Relaxed structures: La2Pt2Pd4B

In La2Pt2Pd4B, a fraction x of the Pt atoms was replaced by Ni. Every composition used one cell of 9 atoms with 2 of these sites, and the atoms and the lattice relaxed.

La2NiPtPd4B (I4mm), relaxed in PBEsol (VASP):
{"group": "I4mm", "cell": {"a": 5.941, "c": 8.406}, "sites": [["B", "2a", 0, 0, 0.01], ["La", "4b", 0, 0.5, 0.2482], ["Ni", "2a", 0, 0, 0.2476], ["Pd", "8c", 0.2382, 0.2382, 0.4982], ["Pt", "2a", 0, 0, 0.7533]]}

La2Ni2Pd4B (I4/mmm), relaxed in PBEsol (VASP):
{"group": "I4/mmm", "cell": {"a": 5.873, "c": 8.343}, "sites": [["B", "2a", 0, 0, 0], ["La", "4d", 0, 0.5, 0.25], ["Ni", "4e", 0, 0, 0.2443], ["Pd", "8h", 0.2375, 0.2375, 0.5]]}
